Relaxed structures: In3Al2N2P3

A uniaxial stress strained In3Al2N2P3 along [1-100]. Positive strain is tensile. Indices refer to the conventional cell of the ordered crystal (R3m). The atoms and the rest of the lattice relaxed, so that the only stress is the imposed one.

In3Al2N2P3 (R3m), relaxed in optB86b-vdW (VASP):
{"group": "R3m", "cell": {"a": 3.799, "c": 46.687}, "sites": [["Al", "3a", 0, 0, 0.4108], ["Al", "3a", 0, 0, 0.597], ["In", "3a", 0, 0, 0.0051], ["In", "3a", 0, 0, 0.1911], ["In", "3a", 0, 0, 0.798], ["N", "3a", 0, 0, 0.451], ["N", "3a", 0, 0, 0.8444], ["P", "3a", 0, 0, 0.0591], ["P", "3a", 0, 0, 0.2462], ["P", "3a", 0, 0, 0.6475]]}

In3Al2N2P3 (R3m), relaxed in r2SCAN+D4 (our DFT code):
{"group": "R3m", "cell": {"a": 3.78, "c": 46.342}, "sites": [["Al", "3a", 0, 0, 0.4029], ["Al", "3a", 0, 0, 0.5892], ["In", "3a", 0, 0, 0.2021], ["In", "3a", 0, 0, 0.8089], ["In", "3a", 0, 0, 0.9951], ["N", "3a", 0, 0, 0.1557], ["N", "3a", 0, 0, 0.5489], ["P", "3a", 0, 0, 0.3524], ["P", "3a", 0, 0, 0.7539], ["P", "3a", 0, 0, 0.9409]]}

In3Al2N2P3 (R3m), relaxed in TM (VASP):
{"group": "R3m", "cell": {"a": 3.777, "c": 46.378}, "sites": [["Al", "3a", 0, 0, 0.4109], ["Al", "3a", 0, 0, 0.5969], ["In", "3a", 0, 0, 0.0051], ["In", "3a", 0, 0, 0.191], ["In", "3a", 0, 0, 0.7978], ["N", "3a", 0, 0, 0.4512], ["N", "3a", 0, 0, 0.8444], ["P", "3a", 0, 0, 0.0593], ["P", "3a", 0, 0, 0.2461], ["P", "3a", 0, 0, 0.6473]]}

In3Al2N2P3 (R3m), relaxed in HSE06 (our DFT code):
{"group": "R3m", "cell": {"a": 3.787, "c": 46.329}, "sites": [["Al", "3a", 0, 0, 0.4108], ["Al", "3a", 0, 0, 0.5972], ["In", "3a", 0, 0, 0.0047], ["In", "3a", 0, 0, 0.1911], ["In", "3a", 0, 0, 0.7978], ["N", "3a", 0, 0, 0.4512], ["N", "3a", 0, 0, 0.8442], ["P", "3a", 0, 0, 0.0591], ["P", "3a", 0, 0, 0.2461], ["P", "3a", 0, 0, 0.6477]]}

In3Al2N2P3 (R3m), -1.2% uniaxial strain along [1-100], relaxed in r2SCAN (our DFT code):
{"group": "Cm", "cell": {"a": 6.488, "b": 3.811, "c": 15.652, "beta": 97.54}, "sites": [["Al", "2a", 0.0987, 0.5, 0.7914], ["Al", "2a", 0.4102, 0, 0.2326], ["In", "2a", 0.0066, 0, 0.0149], ["In", "2a", 0.1918, 0, 0.5733], ["In", "2a", 0.2979, 0.5, 0.3938], ["N", "2a", 0.3443, 0.5, 0.5327], ["N", "2a", 0.4501, 0, 0.3531], ["P", "2a", 0.0572, 0, 0.1773], ["P", "2a", 0.1468, 0.5, 0.9426], ["P", "2a", 0.2464, 0, 0.7382]]}

In3Al2N2P3 (R3m), -1.2% uniaxial strain along [1-100], relaxed in PBEsol (our DFT code):
{"group": "Cm", "cell": {"a": 6.462, "b": 3.795, "c": 15.645, "beta": 97.5}, "sites": [["Al", "2a", 0.0986, 0.5, 0.7911], ["Al", "2a", 0.4104, 0, 0.233], ["In", "2a", 0.0064, 0, 0.0156], ["In", "2a", 0.1917, 0, 0.5729], ["In", "2a", 0.2981, 0.5, 0.394], ["N", "2a", 0.3442, 0.5, 0.5328], ["N", "2a", 0.4504, 0, 0.3538], ["P", "2a", 0.0571, 0, 0.177], ["P", "2a", 0.147, 0.5, 0.9425], ["P", "2a", 0.246, 0, 0.7374]]}

In3Al2N2P3 (R3m), -1.2% uniaxial strain along [1-100], relaxed in r2SCAN+D4 (our DFT code):
{"group": "Cm", "cell": {"a": 6.468, "b": 3.799, "c": 15.61, "beta": 97.52}, "sites": [["Al", "2a", 0.0988, 0.5, 0.7913], ["Al", "2a", 0.4102, 0, 0.2326], ["In", "2a", 0.0066, 0, 0.015], ["In", "2a", 0.1919, 0, 0.5733], ["In", "2a", 0.2979, 0.5, 0.3938], ["N", "2a", 0.3443, 0.5, 0.5328], ["N", "2a", 0.4501, 0, 0.3533], ["P", "2a", 0.0571, 0, 0.1772], ["P", "2a", 0.1467, 0.5, 0.9425], ["P", "2a", 0.2464, 0, 0.738]]}

In3Al2N2P3 (R3m), +1.2% uniaxial strain along [1-100], relaxed in r2SCAN (our DFT code):
{"group": "Cm", "cell": {"a": 6.646, "b": 3.773, "c": 15.629, "beta": 98.52}, "sites": [["Al", "2a", 0.0955, 0.5, 0.7911], ["Al", "2a", 0.4112, 0, 0.2324], ["In", "2a", 0.0035, 0, 0.0144], ["In", "2a", 0.1905, 0, 0.573], ["In", "2a", 0.2979, 0.5, 0.3935], ["N", "2a", 0.3443, 0.5, 0.533], ["N", "2a", 0.4518, 0, 0.3534], ["P", "2a", 0.0609, 0, 0.1776], ["P", "2a", 0.1486, 0.5, 0.943], ["P", "2a", 0.2459, 0, 0.7386]]}

In3Al2N2P3 (R3m), +1.2% uniaxial strain along [1-100], relaxed in r2SCAN+D4 (our DFT code):
{"group": "Cm", "cell": {"a": 6.625, "b": 3.761, "c": 15.588, "beta": 98.52}, "sites": [["Al", "2a", 0.0954, 0.5, 0.791], ["Al", "2a", 0.4114, 0, 0.2324], ["In", "2a", 0.0034, 0, 0.0145], ["In", "2a", 0.1904, 0, 0.573], ["In", "2a", 0.2979, 0.5, 0.3935], ["N", "2a", 0.3443, 0.5, 0.533], ["N", "2a", 0.452, 0, 0.3535], ["P", "2a", 0.061, 0, 0.1776], ["P", "2a", 0.1485, 0.5, 0.9429], ["P", "2a", 0.2458, 0, 0.7385]]}

In3Al2N2P3 (R3m), +1.2% uniaxial strain along [1-100], relaxed in HSE06 (our DFT code):
{"group": "Cm", "cell": {"a": 6.639, "b": 3.766, "c": 15.61, "beta": 98.54}, "sites": [["Al", "2a", 0.0887, 0.5, 0.7673], ["Al", "2a", 0.4044, 0, 0.2088], ["In", "2a", 0.2022, 0, 0.6066], ["In", "2a", 0.3095, 0.5, 0.4271], ["In", "2a", 0.4966, 0.5, 0.9856], ["N", "2a", 0.0481, 0.5, 0.6463], ["N", "2a", 0.1559, 0, 0.4674], ["P", "2a", 0.2541, 0.5, 0.2617], ["P", "2a", 0.3514, 0, 0.0568], ["P", "2a", 0.4391, 0.5, 0.8224]]}

In3Al2N2P3 (R3m), +2.4% uniaxial strain along [1-100], relaxed in r2SCAN (our DFT code):
{"group": "Cm", "cell": {"a": 6.725, "b": 3.759, "c": 15.609, "beta": 98.95}, "sites": [["Al", "2a", 0.0884, 0.5, 0.7678], ["Al", "2a", 0.4056, 0, 0.2091], ["In", "2a", 0.2021, 0, 0.6066], ["In", "2a", 0.31, 0.5, 0.4272], ["In", "2a", 0.4978, 0.5, 0.9859], ["N", "2a", 0.0476, 0.5, 0.6465], ["N", "2a", 0.1558, 0, 0.4669], ["P", "2a", 0.254, 0.5, 0.2611], ["P", "2a", 0.351, 0, 0.0567], ["P", "2a", 0.4376, 0.5, 0.8222]]}

In3Al2N2P3 (R3m), +2.4% uniaxial strain along [1-100], relaxed in PBEsol (our DFT code):
{"group": "Cm", "cell": {"a": 6.698, "b": 3.745, "c": 15.583, "beta": 98.92}, "sites": [["Al", "2a", 0.088, 0.5, 0.7676], ["Al", "2a", 0.406, 0, 0.2092], ["In", "2a", 0.2021, 0, 0.6066], ["In", "2a", 0.3102, 0.5, 0.4274], ["In", "2a", 0.4979, 0.5, 0.9856], ["N", "2a", 0.0472, 0.5, 0.6459], ["N", "2a", 0.1558, 0, 0.4668], ["P", "2a", 0.2545, 0.5, 0.2617], ["P", "2a", 0.3511, 0, 0.0567], ["P", "2a", 0.4372, 0.5, 0.8224]]}

In3Al2N2P3 (R3m), +2.4% uniaxial strain along [1-100], relaxed in optB86b-vdW (VASP):
{"group": "Cm", "cell": {"a": 6.739, "b": 3.769, "c": 15.666, "beta": 98.92}, "sites": [["Al", "2a", 0.0883, 0.5, 0.7682], ["Al", "2a", 0.4059, 0, 0.2091], ["In", "2a", 0.2019, 0, 0.6066], ["In", "2a", 0.3099, 0.5, 0.4269], ["In", "2a", 0.4981, 0.5, 0.9857], ["N", "2a", 0.0475, 0.5, 0.6468], ["N", "2a", 0.1555, 0, 0.4666], ["P", "2a", 0.2542, 0.5, 0.2608], ["P", "2a", 0.3514, 0, 0.057], ["P", "2a", 0.4373, 0.5, 0.8223]]}

In3Al2N2P3 (R3m), +2.4% uniaxial strain along [1-100], relaxed in r2SCAN+D4 (our DFT code):
{"group": "Cm", "cell": {"a": 6.704, "b": 3.746, "c": 15.568, "beta": 98.96}, "sites": [["Al", "2a", 0.0882, 0.5, 0.7677], ["Al", "2a", 0.4058, 0, 0.2092], ["In", "2a", 0.2021, 0, 0.6066], ["In", "2a", 0.3101, 0.5, 0.4272], ["In", "2a", 0.4979, 0.5, 0.9858], ["N", "2a", 0.0474, 0.5, 0.6463], ["N", "2a", 0.1558, 0, 0.4668], ["P", "2a", 0.2542, 0.5, 0.2612], ["P", "2a", 0.3511, 0, 0.0569], ["P", "2a", 0.4374, 0.5, 0.8222]]}

In3Al2N2P3 (R3m), +2.4% uniaxial strain along [1-100], relaxed in TM (VASP):
{"group": "Cm", "cell": {"a": 6.698, "b": 3.743, "c": 15.566, "beta": 99.0}, "sites": [["Al", "2a", 0.0882, 0.5, 0.7678], ["Al", "2a", 0.4068, 0, 0.2095], ["In", "2a", 0.2025, 0, 0.6069], ["In", "2a", 0.3109, 0.5, 0.4273], ["In", "2a", 0.4965, 0.5, 0.9855], ["N", "2a", 0.0471, 0.5, 0.6461], ["N", "2a", 0.1558, 0, 0.4664], ["P", "2a", 0.255, 0.5, 0.2613], ["P", "2a", 0.3502, 0, 0.0575], ["P", "2a", 0.4371, 0.5, 0.8218]]}

In3Al2N2P3 (R3m), +2.4% uniaxial strain along [1-100], relaxed in HSE06 (our DFT code):
{"group": "Cm", "cell": {"a": 6.718, "b": 3.75, "c": 15.6, "beta": 98.95}, "sites": [["Al", "2a", 0.0943, 0.5, 0.7909], ["Al", "2a", 0.4117, 0, 0.2327], ["In", "2a", 0.0021, 0, 0.0142], ["In", "2a", 0.1902, 0, 0.5726], ["In", "2a", 0.2979, 0.5, 0.3933], ["N", "2a", 0.344, 0.5, 0.5327], ["N", "2a", 0.4523, 0, 0.3538], ["P", "2a", 0.0625, 0, 0.1778], ["P", "2a", 0.1492, 0.5, 0.9434], ["P", "2a", 0.2459, 0, 0.7385]]}

In3Al2N2P3 (R3m), +2.4% uniaxial strain along [1-100], other dimensions held, relaxed in r2SCAN (our DFT code):
{"group": "Cm", "cell": {"a": 6.725, "b": 3.792, "c": 15.65, "beta": 98.24}, "sites": [["Al", "2a", 0.095, 0.5, 0.7911], ["Al", "2a", 0.4124, 0, 0.2322], ["In", "2a", 0.002, 0, 0.014], ["In", "2a", 0.1892, 0, 0.5729], ["In", "2a", 0.2976, 0.5, 0.3934], ["N", "2a", 0.3432, 0.5, 0.5329], ["N", "2a", 0.4516, 0, 0.3532], ["P", "2a", 0.0632, 0, 0.1778], ["P", "2a", 0.1492, 0.5, 0.9434], ["P", "2a", 0.2466, 0, 0.7391]]}

In3Al2N2P3 (R3m), +2.4% uniaxial strain along [1-100], other dimensions held, relaxed in PBEsol (our DFT code):
{"group": "Cm", "cell": {"a": 6.698, "b": 3.776, "c": 15.641, "beta": 98.21}, "sites": [["Al", "2a", 0.0873, 0.5, 0.7677], ["Al", "2a", 0.4055, 0, 0.2089], ["In", "2a", 0.2024, 0, 0.6066], ["In", "2a", 0.3112, 0.5, 0.4273], ["In", "2a", 0.4977, 0.5, 0.9856], ["N", "2a", 0.048, 0.5, 0.6463], ["N", "2a", 0.1568, 0, 0.4671], ["P", "2a", 0.2539, 0.5, 0.2615], ["P", "2a", 0.3506, 0, 0.0565], ["P", "2a", 0.4365, 0.5, 0.8225]]}

In3Al2N2P3 (R3m), +2.4% uniaxial strain along [1-100], other dimensions held, relaxed in r2SCAN+D4 (our DFT code):
{"group": "Cm", "cell": {"a": 6.704, "b": 3.78, "c": 15.607, "beta": 98.23}, "sites": [["Al", "2a", 0.0948, 0.5, 0.791], ["Al", "2a", 0.4126, 0, 0.2322], ["In", "2a", 0.002, 0, 0.0141], ["In", "2a", 0.1889, 0, 0.5729], ["In", "2a", 0.2975, 0.5, 0.3934], ["N", "2a", 0.3432, 0.5, 0.533], ["N", "2a", 0.4518, 0, 0.3534], ["P", "2a", 0.0634, 0, 0.1778], ["P", "2a", 0.1491, 0.5, 0.9433], ["P", "2a", 0.2465, 0, 0.7389]]}

In3Al2N2P3 (R3m), +2.4% uniaxial strain along [1-100], other dimensions held, relaxed in HSE06 (our DFT code):
{"group": "Cm", "cell": {"a": 6.717, "b": 3.787, "c": 15.6, "beta": 98.25}, "sites": [["Al", "2a", 0.0876, 0.5, 0.7676], ["Al", "2a", 0.405, 0, 0.2089], ["In", "2a", 0.2024, 0, 0.6068], ["In", "2a", 0.3106, 0.5, 0.4272], ["In", "2a", 0.498, 0.5, 0.9862], ["N", "2a", 0.0483, 0.5, 0.6463], ["N", "2a", 0.1569, 0, 0.4673], ["P", "2a", 0.2535, 0.5, 0.2612], ["P", "2a", 0.3508, 0, 0.0563], ["P", "2a", 0.4369, 0.5, 0.8221]]}
